Relaxed structures: Ba

The crystal structure of Ba was changed from bcc to fcc, Cmcm or hcp. The composition was held, and the atoms and the lattice relaxed within each structure's symmetry.

Ba (Im-3m), relaxed in RPBE (SIESTA):
{"group": "Im-3m", "cell": {"a": 4.894}, "sites": [["Ba", "2a", 0, 0, 0]]}

Ba (Fm-3m), relaxed in RPBE (SIESTA):
{"group": "Fm-3m", "cell": {"a": 6.106}, "sites": [["Ba", "4a", 0, 0, 0]]}

Ba (started in I4/mmm), relaxed in PBE (GPAW):
{"group": "Fmmm", "cell": {"a": 5.034, "b": 7.112, "c": 7.115}, "sites": [["Ba", "4b", 0, 0, 0.5]]}

Ba (started in I4/mmm), relaxed in RPBE (SIESTA):
{"group": "Fmmm", "cell": {"a": 4.893, "b": 6.917, "c": 6.923}, "sites": [["Ba", "4a", 0, 0, 0]]}

Ba (P63/mmc), relaxed in PBE (GPAW):
{"group": "P6_3/mmc", "cell": {"a": 4.49, "c": 7.349}, "sites": [["Ba", "2c", "1/3", "2/3", 0.25]]}

Ba (P63/mmc), relaxed in RPBE (SIESTA):
{"group": "P6_3/mmc", "cell": {"a": 4.348, "c": 7.064}, "sites": [["Ba", "2c", "1/3", "2/3", 0.25]]}
